Sn2Pb9Si (P3m1)

Sn2Pb9Si was modelled from Sn2Ge9Si (P3m1; itself made from Ge by substitution) by replacing Ge by Pb.

We optimised the atoms and lattice with plane-wave PBEsol in our DFT code, keeping the symmetry. For comparison we relaxed it with the hybrid HSE06 (our DFT code) and the machine-learned potential PET-MAD-S 1.6.

Computing times, on virtual CPUs of a shared Intel Xeon server
Method | k-points | One run
PBEsol (our DFT code) | 8×8×1 | 82 s on 1 CPU
r2SCAN (our DFT code) | 8×8×1 | 78 s on 1 CPU
TASK (VASP) | 8×8×1 | not given
HISS (our DFT code) | 8×8×1 | 1.9 min on 6 CPUs
HSE06 (our DFT code) | 8×8×1 | 2.1 min on 6 CPUs
PET-MAD-S 1.6 | n/a | under 1 s on 1 CPU
One run is the wall time to compute the 12-atom cell from scratch, at fixed geometry with those k-points, plus any analysis of its bands, orbitals and charges, which differs between methods.

A machine-learned potential finds that this structure, once disturbed, distorts and gains at least 162 meV per atom. HSE06 tends to make a metal's bands too wide and its moments too large, so a GGA is often nearer to measurement. The density of states is a broadened average over interpolated bands, and can be 20% or more from the value at the Fermi level itself.

The crystal is trigonal (P3m1). Its primitive cell in fractional coordinates:
a, b, c = 4.769, 4.769, 23.277 Å; α, β, γ = 90°, 90°, 120°
Si 0.6667 0.3333 0.2023
Pb 0 0 0.0088
Pb 0.3333 0.6667 0.1752
Pb 0.6667 0.3333 0.3173
Pb 0 0 0.3652
Pb 0 0 0.4927
Pb 0.3333 0.6667 0.5396
Pb 0.3333 0.6667 0.6674
Pb 0.6667 0.3333 0.714
Pb 0 0 0.8797
Sn 0.3333 0.6667 0.0487
Sn 0.6667 0.3333 0.839

Property | PBEsol | HSE06 | PET-MAD-S 1.6
Formation energy (eV/atom) | 0.313 | 0.265 | 0.226
Volume per atom (Å³) | 38.20 | 38.62 | 38.45
Bulk modulus (GPa) | 33 | n/a | 35
Density of states within 0.4 eV of E_F (states/eV per atom) | 0.26 | 0.19 | n/a
Shear modulus (GPa) | 11 | n/a | 13
Debye temperature from elasticity (K) | 121 | n/a | 129

It has no band gap in PBEsol, and the states at the Fermi level are mainly Pb p. It has none in HISS or HSE06 either.

At 0 K, PBEsol finds no imaginary vibration at the zone centre, though PET-MAD-S 1.6 finds a vibration that is very soft or unstable. In PBEsol it is unstable against its elements.